Relaxed structures: Sr2HfTiO6

Shear strain was applied to Sr2HfTiO6 between [001] and [110]. The strain is the decrease of the right angle between them, in hundredths of a radian. Only the atoms relaxed in the strained cells.

Sr2HfTiO6 (I4/m), relaxed in HSE06 (VASP):
{"group": "I4/m", "cell": {"a": 5.619, "c": 8.037}, "sites": [["Hf", "2a", 0, 0, 0], ["O", "4e", 0, 0, 0.2561], ["O", "8h", 0.2069, 0.2803, 0.5], ["Sr", "4d", 0, 0.5, 0.25], ["Ti", "2b", 0, 0, 0.5]]}

Sr2HfTiO6 (I4/m), +1.5% shear strain between [001] and [110], relaxed in HSE06 (VASP):
{"group": "P-1", "cell": {"a": 5.609, "b": 5.619, "c": 5.619, "alpha": 90.0, "beta": 60.44, "gamma": 60.44}, "sites": [["Hf", "1a", 0, 0, 0], ["O", "2i", 0.0071, 0.2188, 0.2872], ["O", "2i", 0.0305, 0.6947, 0.2076], ["O", "2i", 0.488, 0.2447, 0.2768], ["Sr", "2i", 0.499, 0.7502, 0.2527], ["Ti", "1g", 0, 0.5, 0.5]]}

Sr2HfTiO6 (I4/m), +1.5% shear strain between [001] and [110], relaxed in PBEsol (VASP):
{"group": "P-1", "cell": {"a": 5.601, "b": 5.601, "c": 5.601, "alpha": 60.51, "beta": 60.51, "gamma": 90.0}, "sites": [["Hf", "1a", 0, 0, 0], ["O", "2i", 0.2115, 0.2922, 0.009], ["O", "2i", 0.2463, 0.2771, 0.4885], ["O", "2i", 0.3104, 0.7978, 0.9714], ["Sr", "2i", 0.2497, 0.7466, 0.5009], ["Ti", "1e", 0.5, 0.5, 0]]}

Sr2HfTiO6 (I4/m), +1.5% shear strain between [001] and [110], relaxed in r2SCAN (VASP):
{"group": "P-1", "cell": {"a": 5.623, "b": 5.629, "c": 5.629, "alpha": 90.0, "beta": 60.46, "gamma": 60.46}, "sites": [["Hf", "1a", 0, 0, 0], ["O", "2i", 0.0078, 0.2163, 0.2881], ["O", "2i", 0.0283, 0.6944, 0.2064], ["O", "2i", 0.4889, 0.2456, 0.2756], ["Sr", "2i", 0.4993, 0.7501, 0.2526], ["Ti", "1g", 0, 0.5, 0.5]]}

Sr2HfTiO6 (I4/m), +3% shear strain between [001] and [110], relaxed in HSE06 (VASP):
{"group": "P-1", "cell": {"a": 5.566, "b": 5.62, "c": 5.62, "alpha": 89.99, "beta": 60.69, "gamma": 60.69}, "sites": [["Hf", "1a", 0, 0, 0], ["O", "2i", 0.0068, 0.2198, 0.2866], ["O", "2i", 0.0356, 0.693, 0.2059], ["O", "2i", 0.4881, 0.2427, 0.2795], ["Sr", "2i", 0.499, 0.7488, 0.2529], ["Ti", "1g", 0, 0.5, 0.5]]}

Sr2HfTiO6 (I4/m), +3% shear strain between [001] and [110], relaxed in PBEsol (VASP):
{"group": "P-1", "cell": {"a": 5.559, "b": 5.601, "c": 5.601, "alpha": 89.99, "beta": 60.76, "gamma": 60.76}, "sites": [["Hf", "1a", 0, 0, 0], ["O", "2i", 0.0089, 0.2124, 0.2917], ["O", "2i", 0.0342, 0.6877, 0.2003], ["O", "2i", 0.4887, 0.2441, 0.28], ["Sr", "2i", 0.4989, 0.749, 0.2535], ["Ti", "1g", 0, 0.5, 0.5]]}

Sr2HfTiO6 (I4/m), +3% shear strain between [001] and [110], relaxed in r2SCAN (VASP):
{"group": "P-1", "cell": {"a": 5.58, "b": 5.629, "c": 5.629, "alpha": 89.99, "beta": 60.72, "gamma": 60.72}, "sites": [["Hf", "1a", 0, 0, 0], ["O", "2i", 0.0065, 0.2178, 0.288], ["O", "2i", 0.035, 0.6921, 0.2041], ["O", "2i", 0.489, 0.2422, 0.2786], ["Sr", "2i", 0.4991, 0.749, 0.2528], ["Ti", "1g", 0, 0.5, 0.5]]}

Sr2HfTiO6 (I4/m), +4.5% shear strain between [001] and [110], relaxed in HSE06 (VASP):
{"group": "P-1", "cell": {"a": 5.524, "b": 5.62, "c": 5.62, "alpha": 89.99, "beta": 60.94, "gamma": 60.94}, "sites": [["Hf", "1a", 0, 0, 0], ["O", "2i", 0.0106, 0.2183, 0.2844], ["O", "2i", 0.0371, 0.6927, 0.2055], ["O", "2i", 0.4883, 0.2449, 0.2824], ["Sr", "2i", 0.4995, 0.7469, 0.2528], ["Ti", "1g", 0, 0.5, 0.5]]}

Sr2HfTiO6 (I4/m), +4.5% shear strain between [001] and [110], relaxed in PBEsol (VASP):
{"group": "P-1", "cell": {"a": 5.517, "b": 5.601, "c": 5.601, "alpha": 89.99, "beta": 61.01, "gamma": 61.01}, "sites": [["Hf", "1a", 0, 0, 0], ["O", "2i", 0.011, 0.212, 0.2901], ["O", "2i", 0.0381, 0.6865, 0.1991], ["O", "2i", 0.4889, 0.2441, 0.2832], ["Sr", "2i", 0.499, 0.7474, 0.2536], ["Ti", "1g", 0, 0.5, 0.5]]}

Sr2HfTiO6 (I4/m), +4.5% shear strain between [001] and [110], relaxed in r2SCAN (VASP):
{"group": "P-1", "cell": {"a": 5.538, "b": 5.63, "c": 5.63, "alpha": 89.99, "beta": 60.97, "gamma": 60.97}, "sites": [["Hf", "1a", 0, 0, 0], ["O", "2i", 0.0103, 0.2165, 0.2857], ["O", "2i", 0.0376, 0.6914, 0.2033], ["O", "2i", 0.4892, 0.2437, 0.2819], ["Sr", "2i", 0.4995, 0.7472, 0.2526], ["Ti", "1g", 0, 0.5, 0.5]]}
